Relaxed structures: Ta3Co8Al

Hydrostatic pressure was applied to Ta3Co8Al. The atoms and the lattice relaxed at each pressure.

Ta3Co8Al (R3m), spin-polarized, relaxed in PBE (GPAW):
{"group": "R3m", "cell": {"a": 4.734, "c": 23.211}, "sites": [["Al", "3a", 0, 0, 0.1275], ["Co", "3a", 0, 0, 0.3123], ["Co", "3a", 0, 0, 0.8118], ["Co", "9b", 0.1667, 0.3334, 0.8962], ["Co", "9b", 0.1679, 0.3359, 0.3956], ["Ta", "3a", 0, 0, 0.0034], ["Ta", "3a", 0, 0, 0.4972], ["Ta", "3a", 0, 0, 0.6226]]}

Ta3Co8Al (R3m), at 5 GPa, spin-polarized, relaxed in PBE (GPAW):
{"group": "R3m", "cell": {"a": 4.702, "c": 23.04}, "sites": [["Al", "3a", 0, 0, 0.1275], ["Co", "3a", 0, 0, 0.3123], ["Co", "3a", 0, 0, 0.8117], ["Co", "9b", 0.1668, 0.3336, 0.8961], ["Co", "9b", 0.1679, 0.3359, 0.3957], ["Ta", "3a", 0, 0, 0.0035], ["Ta", "3a", 0, 0, 0.4972], ["Ta", "3a", 0, 0, 0.6226]]}

Ta3Co8Al (R3m), at 10 GPa, spin-polarized, relaxed in PBE (GPAW):
{"group": "R3m", "cell": {"a": 4.672, "c": 22.887}, "sites": [["Al", "3a", 0, 0, 0.8725], ["Co", "3a", 0, 0, 0.1883], ["Co", "3a", 0, 0, 0.6877], ["Co", "9b", 0.0004, 0.5002, 0.4373], ["Co", "9b", 0.0026, 0.5013, 0.9376], ["Ta", "3a", 0, 0, 0.3774], ["Ta", "3a", 0, 0, 0.5028], ["Ta", "3a", 0, 0, 0.9965]]}

Ta3Co8Al (R3m), at 15 GPa, spin-polarized, relaxed in PBE (GPAW):
{"group": "R3m", "cell": {"a": 4.646, "c": 22.746}, "sites": [["Al", "3a", 0, 0, 0.8726], ["Co", "3a", 0, 0, 0.1882], ["Co", "3a", 0, 0, 0.6877], ["Co", "9b", 0.0006, 0.5003, 0.4374], ["Co", "9b", 0.0026, 0.5013, 0.9375], ["Ta", "3a", 0, 0, 0.3774], ["Ta", "3a", 0, 0, 0.5028], ["Ta", "3a", 0, 0, 0.9965]]}
